Relaxed structures: MgZnS2

Biaxial strain was applied to MgZnS2 in the (001) plane. Positive strain is tensile. The atoms and the rest of the lattice relaxed, so that the only stress is the imposed one.

MgZnS2 (P-4m2), relaxed in vdW-DF3-opt2 (Quantum ESPRESSO):
{"group": "P-4m2", "cell": {"a": 3.9, "c": 5.547}, "sites": [["Mg", "1a", 0, 0, 0], ["S", "2g", 0, 0.5, 0.2628], ["Zn", "1c", 0.5, 0.5, 0.5]]}

MgZnS2 (P-4m2), relaxed in SCAN (VASP):
{"group": "P-4m2", "cell": {"a": 3.886, "c": 5.532}, "sites": [["Mg", "1a", 0, 0, 0], ["S", "2g", 0, 0.5, 0.2625], ["Zn", "1c", 0.5, 0.5, 0.5]]}

MgZnS2 (P-4m2), -0.75% biaxial strain in the (001) plane, relaxed in PBEsol (VASP):
{"group": "P-4m2", "cell": {"a": 3.853, "c": 5.585}, "sites": [["Mg", "1a", 0, 0, 0], ["S", "2g", 0, 0.5, 0.2641], ["Zn", "1c", 0.5, 0.5, 0.5]]}

MgZnS2 (P-4m2), -0.75% biaxial strain in the (001) plane, relaxed in LDA (GPAW):
{"group": "P-4m2", "cell": {"a": 3.805, "c": 5.53}, "sites": [["Mg", "1a", 0, 0, 0], ["S", "2g", 0, 0.5, 0.2654], ["Zn", "1c", 0.5, 0.5, 0.5]]}

MgZnS2 (P-4m2), -0.75% biaxial strain in the (001) plane, relaxed in vdW-DF3-opt2 (Quantum ESPRESSO):
{"group": "P-4m2", "cell": {"a": 3.871, "c": 5.599}, "sites": [["Mg", "1a", 0, 0, 0], ["S", "2g", 0, 0.5, 0.2629], ["Zn", "1c", 0.5, 0.5, 0.5]]}

MgZnS2 (P-4m2), -0.75% biaxial strain in the (001) plane, relaxed in SCAN (VASP):
{"group": "P-4m2", "cell": {"a": 3.856, "c": 5.574}, "sites": [["Mg", "1a", 0, 0, 0], ["S", "2g", 0, 0.5, 0.2624], ["Zn", "1c", 0.5, 0.5, 0.5]]}

MgZnS2 (P-4m2), -0.75% biaxial strain in the (001) plane, relaxed in HSE06 (VASP):
{"group": "P-4m2", "cell": {"a": 3.883, "c": 5.61}, "sites": [["Mg", "1a", 0, 0, 0], ["S", "2g", 0, 0.5, 0.2608], ["Zn", "1c", 0.5, 0.5, 0.5]]}

MgZnS2 (P-4m2), +0.75% biaxial strain in the (001) plane, relaxed in PBEsol (VASP):
{"group": "P-4m2", "cell": {"a": 3.911, "c": 5.479}, "sites": [["Mg", "1a", 0, 0, 0], ["S", "2g", 0, 0.5, 0.2641], ["Zn", "1c", 0.5, 0.5, 0.5]]}

MgZnS2 (P-4m2), +0.75% biaxial strain in the (001) plane, relaxed in LDA (GPAW):
{"group": "P-4m2", "cell": {"a": 3.862, "c": 5.425}, "sites": [["Mg", "1a", 0, 0, 0], ["S", "2g", 0, 0.5, 0.2654], ["Zn", "1c", 0.5, 0.5, 0.5]]}

MgZnS2 (P-4m2), +0.75% biaxial strain in the (001) plane, relaxed in vdW-DF3-opt2 (Quantum ESPRESSO):
{"group": "P-4m2", "cell": {"a": 3.93, "c": 5.494}, "sites": [["Mg", "1a", 0, 0, 0], ["S", "2g", 0, 0.5, 0.2628], ["Zn", "1c", 0.5, 0.5, 0.5]]}

MgZnS2 (P-4m2), +0.75% biaxial strain in the (001) plane, relaxed in SCAN (VASP):
{"group": "P-4m2", "cell": {"a": 3.915, "c": 5.487}, "sites": [["Mg", "1a", 0, 0, 0], ["S", "2g", 0, 0.5, 0.2625], ["Zn", "1c", 0.5, 0.5, 0.5]]}

MgZnS2 (P-4m2), +0.75% biaxial strain in the (001) plane, relaxed in HSE06 (VASP):
{"group": "P-4m2", "cell": {"a": 3.942, "c": 5.505}, "sites": [["Mg", "1a", 0, 0, 0], ["S", "2g", 0, 0.5, 0.2608], ["Zn", "1c", 0.5, 0.5, 0.5]]}

MgZnS2 (P-4m2), +1.5% biaxial strain in the (001) plane, relaxed in PBEsol (VASP):
{"group": "P-4m2", "cell": {"a": 3.94, "c": 5.423}, "sites": [["Mg", "1a", 0, 0, 0], ["S", "2g", 0, 0.5, 0.2641], ["Zn", "1c", 0.5, 0.5, 0.5]]}

MgZnS2 (P-4m2), +1.5% biaxial strain in the (001) plane, relaxed in LDA (GPAW):
{"group": "P-4m2", "cell": {"a": 3.891, "c": 5.371}, "sites": [["Mg", "1a", 0, 0, 0], ["S", "2g", 0, 0.5, 0.2654], ["Zn", "1c", 0.5, 0.5, 0.5]]}

MgZnS2 (P-4m2), +1.5% biaxial strain in the (001) plane, relaxed in vdW-DF3-opt2 (Quantum ESPRESSO):
{"group": "P-4m2", "cell": {"a": 3.959, "c": 5.44}, "sites": [["Mg", "1a", 0, 0, 0], ["S", "2g", 0, 0.5, 0.2628], ["Zn", "1c", 0.5, 0.5, 0.5]]}

MgZnS2 (P-4m2), +1.5% biaxial strain in the (001) plane, relaxed in SCAN (VASP):
{"group": "P-4m2", "cell": {"a": 3.944, "c": 5.425}, "sites": [["Mg", "1a", 0, 0, 0], ["S", "2g", 0, 0.5, 0.2625], ["Zn", "1c", 0.5, 0.5, 0.5]]}

MgZnS2 (P-4m2), +1.5% biaxial strain in the (001) plane, relaxed in HSE06 (VASP):
{"group": "P-4m2", "cell": {"a": 3.971, "c": 5.449}, "sites": [["Mg", "1a", 0, 0, 0], ["S", "2g", 0, 0.5, 0.2607], ["Zn", "1c", 0.5, 0.5, 0.5]]}

MgZnS2 (P-4m2), +1.5% biaxial strain in the (001) plane, other dimensions held, relaxed in PBEsol (VASP):
{"group": "P-4m2", "cell": {"a": 3.94, "c": 5.532}, "sites": [["Mg", "1a", 0, 0, 0], ["S", "2g", 0, 0.5, 0.2643], ["Zn", "1c", 0.5, 0.5, 0.5]]}

MgZnS2 (P-4m2), +1.5% biaxial strain in the (001) plane, other dimensions held, relaxed in LDA (GPAW):
{"group": "P-4m2", "cell": {"a": 3.891, "c": 5.478}, "sites": [["Mg", "1a", 0, 0, 0], ["S", "2g", 0, 0.5, 0.2656], ["Zn", "1c", 0.5, 0.5, 0.5]]}

MgZnS2 (P-4m2), +1.5% biaxial strain in the (001) plane, other dimensions held, relaxed in vdW-DF3-opt2 (Quantum ESPRESSO):
{"group": "P-4m2", "cell": {"a": 3.959, "c": 5.547}, "sites": [["Mg", "1a", 0, 0, 0], ["S", "2g", 0, 0.5, 0.2629], ["Zn", "1c", 0.5, 0.5, 0.5]]}

MgZnS2 (P-4m2), +1.5% biaxial strain in the (001) plane, other dimensions held, relaxed in SCAN (VASP):
{"group": "P-4m2", "cell": {"a": 3.944, "c": 5.534}, "sites": [["Mg", "1a", 0, 0, 0], ["S", "2g", 0, 0.5, 0.2625], ["Zn", "1c", 0.5, 0.5, 0.5]]}

MgZnS2 (P-4m2), +1.5% biaxial strain in the (001) plane, other dimensions held, relaxed in HSE06 (VASP):
{"group": "P-4m2", "cell": {"a": 3.971, "c": 5.558}, "sites": [["Mg", "1a", 0, 0, 0], ["S", "2g", 0, 0.5, 0.2609], ["Zn", "1c", 0.5, 0.5, 0.5]]}
